Computed properties of RuRh2Ni3Al6 (Pmm2)

The starting structure is that of RhAl (Pm-3m), with 1/2 of the Rh replaced by Ni and 1/6 of the Rh replaced by Ru in one ordered arrangement.

Method
VASP relaxed the cell in PBEsol, with PBE PAW potentials (Al, Ni, Ru_pv, Rh_pv), a 450 eV cutoff, Gaussian smearing of 0.1 eV. A copy was also relaxed with the machine-learned potential SevenNet-0.

Computing times, on virtual CPUs of a shared server
Method | k-points | One run
PBEsol (VASP) | 11×6×4 | not given
r2SCAN (GPAW) | 11×6×4 | 24 min on 8 CPUs
SevenNet-0 | n/a | under 1 s on 1 CPU
One run is the wall time to compute the 12-atom cell from scratch, at fixed geometry with those k-points, plus any analysis of its bands, orbitals and charges, which differs between methods.

The density of states is a broadened average over interpolated bands, and can be 20% or more from the value at the Fermi level itself. The properties listed below are for a state with no moment on Ni.

Structure
data_RuRh2Ni3Al6
_symmetry_space_group_name_H-M 'Pmm2'
_symmetry_Int_Tables_number 25
_cell_length_a 2.974
_cell_length_b 5.771
_cell_length_c 8.75
_cell_angle_alpha 90
_cell_angle_beta 90
_cell_angle_gamma 90
loop_
_atom_site_label
_atom_site_fract_x
_atom_site_fract_y
_atom_site_fract_z
Al1 0 0.2534 0.0015
Al2 0 0.2482 0.6664
Al3 0 0.2418 0.3317
Ni1 0.5 0.5 0.8315
Ni2 0.5 0 0.4995
Ni3 0.5 0 0.1652
Ru1 0.5 0.5 0.1661
Rh1 0.5 0 0.835
Rh2 0.5 0.5 0.5036

Stability
At 0 K, SevenNet-0 finds no imaginary vibration in a supercell of 24 atoms.

Properties
Method | Formation energy (eV/atom) | Volume per atom (Å³) | Bulk modulus (GPa) | Density of states within 0.4 eV of E_F (states/eV per atom)
PBEsol | −0.806 | 12.51 | n/a | 0.42
SevenNet-0 | −0.831 | 12.92 | 171 | n/a

It has no band gap in PBEsol.